Y3SeP2 (Immm)

Y3SeP2 was built from Sc3SeS2 (Immm) by replacing S by P, then replacing Sc by Y.

Method
We optimised the atoms and lattice with plane-wave PBEsol, keeping the symmetry. For comparison we relaxed it with the hybrid HSE06, the machine-learned potential PET-OMat-S and r2SCAN.

Computing times, on virtual CPUs of a shared AMD EPYC server
Method | k-points | One run
PBEsol | 9×9×9 | 49 s on 1 CPU
r2SCAN | 9×9×9 | 41 s on 1 CPU
HSE06 | 7×7×7 | 1.8 min on 6 CPUs
PET-OMat-S | n/a | under 1 s on 1 CPU
One run is the wall time to compute the 6-atom cell from scratch, at fixed geometry with those k-points, plus any analysis of its bands, orbitals and charges, which differs between methods.

The formation energy's elemental references include orthorhombic P. HSE06 tends to make a metal's bands too wide and its moments too large, so a GGA is often nearer to measurement. The density of states is a broadened average over interpolated bands, and can be 20% or more from the value at the Fermi level itself.

Structure
{"space_group": "Immm (No. 71)", "abc_angstrom": [3.973, 5.631, 11.977], "angles": [90, 90, 90], "sites": [["P", "4j", 0.5, 0, 0.1644], ["Y", "2a", 0, 0, 0], ["Y", "4i", 0, 0, 0.324], ["Se", "2d", 0, 0.5, 0]]}

Properties
Property | Method and value
Formation energy (eV/atom) | PBEsol gives −1.828, HSE06 gives −1.998, PET-OMat-S gives −1.784, r2SCAN gives −2.029
Volume per atom (Å³) | PBEsol gives 22.33, HSE06 gives 22.96, PET-OMat-S gives 23.16, r2SCAN gives 23.20
Bulk modulus (GPa) | PBEsol gives 91, PET-OMat-S gives 82, r2SCAN gives 89
Density of states at E_F (states/eV per atom) | PBEsol gives 0.25, HSE06 gives 0.21, r2SCAN gives 0.25
Shear modulus (GPa) | PBEsol gives 61, PET-OMat-S gives 54, r2SCAN gives 61
Debye temperature from elasticity (K) | PBEsol gives 406, PET-OMat-S gives 386, r2SCAN gives 410
Highest phonon at Γ (cm⁻¹) | PBEsol gives 304, PET-OMat-S gives 294, r2SCAN gives 305

It has no band gap in PBEsol, and the states at the Fermi level are mainly Y d. It has none in HSE06 either.

Stability
At 0 K, PBEsol finds no imaginary vibration at the zone centre.